Relaxed structures: Sc3Cu2Ga9

One point defect at a time was put into Sc3Cu2Ga9: Cu vacancy; Cu interstitial. The perfect cell has 42 atoms. Its lattice was held, and the atoms relaxed.

Sc3Cu2Ga9 (Immm), relaxed in PBEsol:
{"group": "Immm", "cell": {"a": 3.987, "b": 9.741, "c": 11.622}, "sites": [["Cu", "4h", 0, 0.2037, 0.5], ["Ga", "2d", 0, 0.5, 0], ["Ga", "8l", 0, 0.2837, 0.1352], ["Ga", "8l", 0, 0.3748, 0.3446], ["Sc", "2a", 0, 0, 0], ["Sc", "4i", 0, 0, 0.3148]]}

A neutral Cu vacancy in Sc3Cu2Ga9 (Immm), 42-atom cell, relaxed in r2SCAN:
{"group": "Imm2", "cell": {"a": 11.725, "b": 12.045, "c": 9.755}, "sites": [["Cu", "2a", 0, 0, 0.7088], ["Cu", "4d", 0, 0.3274, 0.7033], ["Cu", "4d", 0, 0.3381, 0.2889], ["Ga", "2b", 0, 0.5, 0.4843], ["Ga", "4c", 0.132, 0.5, 0.7071], ["Ga", "4c", 0.1386, 0, 0.1435], ["Ga", "4c", 0.1414, 0.5, 0.2763], ["Ga", "4c", 0.1534, 0, 0.8868], ["Ga", "4d", 0, 0.1679, 0.5105], ["Ga", "8e", 0.127, 0.1682, 0.2871], ["Ga", "8e", 0.1391, 0.1637, 0.7218], ["Ga", "8e", 0.1576, 0.3322, 0.1215], ["Ga", "8e", 0.1583, 0.3357, 0.8698], ["Sc", "2b", 0, 0.5, 0.9952], ["Sc", "4c", 0.1815, 0, 0.4942], ["Sc", "4d", 0, 0.1707, 0.0003], ["Sc", "8e", 0.1855, 0.3357, 0.4984]]}

A neutral Cu vacancy in Sc3Cu2Ga9 (Immm), 42-atom cell, relaxed in PBEsol:
{"group": "Imm2", "cell": {"a": 11.622, "b": 11.96, "c": 9.741}, "sites": [["Cu", "2a", 0, 0, 0.7074], ["Cu", "4d", 0, 0.3289, 0.6987], ["Cu", "4d", 0, 0.3379, 0.2922], ["Ga", "2b", 0, 0.5, 0.4893], ["Ga", "4c", 0.1331, 0, 0.1437], ["Ga", "4c", 0.1366, 0.5, 0.707], ["Ga", "4c", 0.1414, 0.5, 0.2792], ["Ga", "4c", 0.1526, 0, 0.8875], ["Ga", "4d", 0, 0.168, 0.5086], ["Ga", "8e", 0.1291, 0.1688, 0.2874], ["Ga", "8e", 0.1394, 0.1634, 0.7204], ["Ga", "8e", 0.1558, 0.3329, 0.1211], ["Ga", "8e", 0.1562, 0.3355, 0.8697], ["Sc", "2b", 0, 0.5, 0.9964], ["Sc", "4c", 0.1826, 0, 0.4943], ["Sc", "4d", 0, 0.1709, 0.9988], ["Sc", "8e", 0.1874, 0.3351, 0.4992]]}

A neutral Cu interstitial in Sc3Cu2Ga9 (Immm), 42-atom cell, relaxed in r2SCAN:
{"group": "Imm2", "cell": {"a": 11.725, "b": 12.045, "c": 9.755}, "sites": [["Cu", "2b", 0, 0.5, 0.2098], ["Cu", "2b", 0, 0.5, 0.4423], ["Cu", "2b", 0, 0.5, 0.6955], ["Cu", "4d", 0, 0.1683, 0.7138], ["Cu", "4d", 0, 0.1736, 0.3017], ["Ga", "2a", 0, 0, 0.4765], ["Ga", "4c", 0.1249, 0, 0.7024], ["Ga", "4c", 0.1307, 0, 0.2634], ["Ga", "4c", 0.1606, 0.5, 0.8543], ["Ga", "4c", 0.1737, 0.5, 0.1012], ["Ga", "4d", 0, 0.3129, 0.5223], ["Ga", "8e", 0.1275, 0.3498, 0.2933], ["Ga", "8e", 0.1449, 0.3239, 0.7212], ["Ga", "8e", 0.1491, 0.1821, 0.1275], ["Ga", "8e", 0.1598, 0.1592, 0.8762], ["Sc", "2a", 0, 0, 0.994], ["Sc", "4c", 0.2068, 0.5, 0.5292], ["Sc", "4d", 0, 0.3394, 0.9902], ["Sc", "8e", 0.1859, 0.1665, 0.487]]}

A neutral Cu interstitial in Sc3Cu2Ga9 (Immm), 42-atom cell, relaxed in PBEsol:
{"group": "Imm2", "cell": {"a": 11.622, "b": 11.96, "c": 9.741}, "sites": [["Cu", "2b", 0, 0.5, 0.2094], ["Cu", "2b", 0, 0.5, 0.4419], ["Cu", "2b", 0, 0.5, 0.6937], ["Cu", "4d", 0, 0.1677, 0.7115], ["Cu", "4d", 0, 0.174, 0.3053], ["Ga", "2a", 0, 0, 0.4794], ["Ga", "4c", 0.1268, 0, 0.7034], ["Ga", "4c", 0.1305, 0, 0.2642], ["Ga", "4c", 0.16, 0.5, 0.8534], ["Ga", "4c", 0.1735, 0.5, 0.0995], ["Ga", "4d", 0, 0.312, 0.5209], ["Ga", "8e", 0.1293, 0.3506, 0.2938], ["Ga", "8e", 0.1456, 0.3236, 0.72], ["Ga", "8e", 0.1469, 0.1828, 0.1279], ["Ga", "8e", 0.1581, 0.1594, 0.8774], ["Sc", "2a", 0, 0, 0.9952], ["Sc", "4c", 0.2079, 0.5, 0.5286], ["Sc", "4d", 0, 0.3402, 0.9881], ["Sc", "8e", 0.1867, 0.1667, 0.4875]]}
